CdInGaS4 (P222)

This crystal was derived from CdIn2Se4 (P-42m) by replacing 50% of the In by Ga in an ordered pattern, then replacing Se by S.

Method
We optimised the atoms and lattice with plane-wave r2SCAN in VASP, keeping the symmetry. We then ran the hybrid HSE06 (VASP) on the result. For comparison we relaxed it with PBEsol (VASP) and the machine-learned potential MACE-MPA-0.

Computing times, on virtual CPUs of a shared Intel Xeon server
Method | k-points | One run
r2SCAN (VASP) | 5×4×4 | not given
r2SCAN (GPAW) | 5×4×4 | 4.8 min on 8 CPUs
PBEsol (VASP) | 5×4×4 | not given
r2SCAN+rVV10 (VASP) | 5×4×4 | not given
HSE06 (VASP) | 3×3×2 | not given
MACE-MPA-0 | n/a | under 1 s on 1 CPU
One run is the wall time to compute the 7-atom cell from scratch, at fixed geometry with those k-points, plus any analysis of its bands, orbitals and charges, which differs between methods.

The formation energy's elemental references include the S8 molecule.

Properties
Property | Method and value
Band gap (eV) | r2SCAN gives 2.00, HSE06 gives 2.60, PBEsol gives 1.49
Formation energy (eV/atom) | r2SCAN gives −0.801, PBEsol gives −0.636, MACE-MPA-0 gives −0.634
Volume per atom (Å³) | r2SCAN gives 24.38, PBEsol gives 23.67, MACE-MPA-0 gives 25.32
Mean static permittivity | PBEsol gives 9.8
Bulk modulus (GPa) | PBEsol gives 42, MACE-MPA-0 gives 36
Harmonic-mean electron mass (m_e) | r2SCAN gives 0.217, PBEsol gives 0.192
Mean electronic permittivity | PBEsol gives 6.15

In r2SCAN the valence edge is mainly S p.

Stability
At 0 K, PBEsol finds no imaginary vibration at the zone centre.

Structure
data_CdInGaS4
_symmetry_space_group_name_H-M 'P222'
_symmetry_Int_Tables_number 16
_cell_length_a 5.192
_cell_length_b 5.607
_cell_length_c 5.861
_cell_angle_alpha 90
_cell_angle_beta 90
_cell_angle_gamma 90
loop_
_atom_site_label
_atom_site_fract_x
_atom_site_fract_y
_atom_site_fract_z
S1 0.2855 0.2517 0.2569
Cd1 0 0 0
Ga1 0.5 0 0.5
In1 0 0.5 0.5

Cd has 4 S at 2.54 Å; In has 4 S at 2.48 Å; Ga has 4 S at 2.29 Å.